Crystal record: VPt2Se3Te3 (Cm)

The starting structure is that of PtSe2 (P-3m1), with 1/3 of the Pt replaced by V and 1/2 of the Se replaced by Te in one ordered arrangement.

How was it computed?
VASP relaxed the cell in rev-vdW-DF2, with PBE PAW potentials (V_sv, Se, Te, Pt), a 500 eV cutoff, Gaussian smearing of 0.1 eV. That geometry also served for r2SCAN+rVV10 (VASP) and MS1 (VASP).

Computing times, on virtual CPUs of a shared Intel Xeon server
Method | k-points | One run
rev-vdW-DF2 (VASP) | 8×6×8 | not given
r2SCAN+rVV10 (VASP) | 8×6×8 | not given
MS1 (VASP) | 8×6×8 | not given
HSE06 (VASP) | 5×3×5 | not given
PBEsol+DMFT (w2dynamics) | 10×6×10 | 29 min on 8 CPUs
One run is the wall time to compute the 9-atom cell from scratch, at fixed geometry with those k-points, plus any analysis of its bands, orbitals and charges, which differs between methods. DMFT's k-points and times are for primitive cells, which can have fewer atoms, and one run covers its bands and all the iterations of its loop.

MS1 is a meta-GGA “made simple”, with one fitted parameter. The density of states is a broadened average over interpolated bands, and can be 20% or more from the value at the Fermi level itself. The spins were started parallel, and another order may lie lower.

Where are the atoms?
The crystal is monoclinic (Cm). Its primitive cell in JSON:
{"lattice_angstrom": [[0.0, 3.825, 0.0], [-0.001, 0.0, 5.5401], [9.9577, -1.9125, 0.0027]], "species": ["V", "Se", "Se", "Se", "Te", "Te", "Te", "Pt", "Pt"], "fractional": [[0.9902, 0.0202, 0.9803], [0.4442, 0.2621, 0.8884], [0.78, 0.2418, 0.5599], [0.2265, 0.759, 0.4529], [0.5556, 0.7443, 0.1111], [0.8852, 0.7195, 0.7703], [0.1127, 0.2558, 0.2254], [0.3341, 0.003, 0.6682], [0.6717, 0.9943, 0.3434]]}

What does the calculation predict?
Property | Method and value
Formation energy (eV/atom) | rev-vdW-DF2 gives −0.331
Spin moment per atom (μB) | rev-vdW-DF2 gives 0.17, r2SCAN+rVV10 gives 0.20, MS1 gives 0.20
Volume per atom (Å³) | rev-vdW-DF2 gives 23.45
Density of states at E_F (states/eV per atom) | rev-vdW-DF2 gives 0.52, r2SCAN+rVV10 gives 0.36, MS1 gives 0.33

It has no band gap in rev-vdW-DF2. Dynamical mean-field theory (PBEsol+DMFT in w2dynamics; U = 4.9 eV and J = 0.64 eV on V d; a static U of 3 eV on Se p and 2 eV on Te p) describes the paramagnet at 600 K. Such results depend on U and J, and some true Mott insulators stay metals. The paramagnet is a metal whose carriers scatter strongly off the large moments of V, so no mass enhancement is given. It has unscreened d moments of up to 2.1 μB.